Orthorhombic Pt2PbSi from first principles

This crystal was built from Pt2GeSi (Pmc21; itself made from PtSi by substitution) by replacing Ge by Pb.

Method
We optimised the atoms and lattice with plane-wave PBEsol in VASP, keeping the symmetry. For comparison we relaxed it with the machine-learned potential PET-MAD-S 1.6.

Computing times, on virtual CPUs of a shared server
Method | k-points | One run
PBEsol (VASP) | 10×6×6 | 3.7 min on 2 CPUs
r2SCAN (VASP) | 10×6×6 | 95 s on 12 CPUs
PET-MAD-S 1.6 | n/a | under 1 s on 1 CPU
One run is the wall time to compute the 8-atom cell from scratch, at fixed geometry with those k-points, plus any analysis of its bands, orbitals and charges, which differs between methods.

The cell's proportions changed by 40% as it relaxed. A machine-learned potential finds that this structure, once disturbed, distorts and gains at least 33 meV per atom. The density of states is a broadened average over interpolated bands, and can be 20% or more from the value at the Fermi level itself.

Structure
{"space_group": "Pmc21 (No. 26)", "abc_angstrom": [3.812, 7.788, 5.223], "angles": [90, 90, 90], "sites": [["Si", "2b", 0.5, 0.1188, 0.7029], ["Pb", "2a", 0, 0.3318, 0.226], ["Pt", "2b", 0.5, 0.5899, 0.1094], ["Pt", "2a", 0, 0.0162, 0.9616]]}

Properties
Formation energy (eV/atom): PBEsol gives −0.332, PET-MAD-S 1.6 gives −0.400
Volume per atom (Å³): PBEsol gives 19.38, PET-MAD-S 1.6 gives 19.68
Bulk modulus (GPa): PET-MAD-S 1.6 gives 117
Density of states at E_F (states/eV per atom): PBEsol gives 0.43

It has no band gap in PBEsol.

Stability
At 0 K, PET-MAD-S 1.6 finds no imaginary vibration in a supercell of 32 atoms.